Crystal record: CoTi2O4 (Fd-3m)

CoTi2O4 was derived from CoCr2O4 (Fd-3m) by replacing Cr by Ti.

How was it computed?
We optimised the atoms and lattice with plane-wave r2SCAN in VASP, keeping the symmetry. We then ran LDA (Quantum ESPRESSO) on the result. For comparison we relaxed it with PBEsol (VASP) and the machine-learned potential MACE-MPA-0.

Computing times, on virtual CPUs of a shared Intel Xeon server
Method | k-points | One run
r2SCAN (VASP) | 7×7×7 | not given
r2SCAN (GPAW) | 7×7×7 | 4.9 min on 8 CPUs
PBEsol (VASP) | 7×7×7 | not given
LDA (Quantum ESPRESSO) | 7×7×7 | not given
MS2 (VASP) | 7×7×7 | not given
MACE-MPA-0 | n/a | under 1 s on 1 CPU
One run is the wall time to compute the 14-atom cell from scratch, at fixed geometry with those k-points, plus any analysis of its bands, orbitals and charges, which differs between methods.

r2SCAN tends to overstate a metal's moments. r2SCAN often misses the gap of magnetic compounds like this one. The density of states is a broadened average over interpolated bands, and can be 20% or more from the value at the Fermi level itself. Bulk CoTi2O4 was computed with one antiparallel order, which can lower its symmetry. At its relaxed geometry under PBEsol, the parallel order ends within 15 meV per magnetic atom, so the true order is left open.

What does the calculation predict?
Formation energy (eV/atom): r2SCAN gives −2.657
Spin moment per atom (μB): r2SCAN gives 0.14, PBEsol gives 0.20, LDA gives 0.24
Volume per atom (Å³): r2SCAN gives 10.81, MACE-MPA-0 gives 11.06
Bulk modulus (GPa): MACE-MPA-0 gives 162
Density of states within 0.4 eV of E_F (states/eV per atom): r2SCAN gives 0.44, PBEsol gives 0.70, LDA gives 0.87

It has no band gap in r2SCAN, and the states at the Fermi level are mainly Ti d.

What is known of its stability?
At 0 K, MACE-MPA-0 finds no imaginary vibration at the zone centre.

Where are the atoms?
Cubic, Fd-3m (No. 227, origin choice 1), with a = 8.459 Å
O 32e (0.116, 0.116, 0.384)
Ti 16d (0.125, 0.125, 0.625)
Co 8a (0, 0, 0)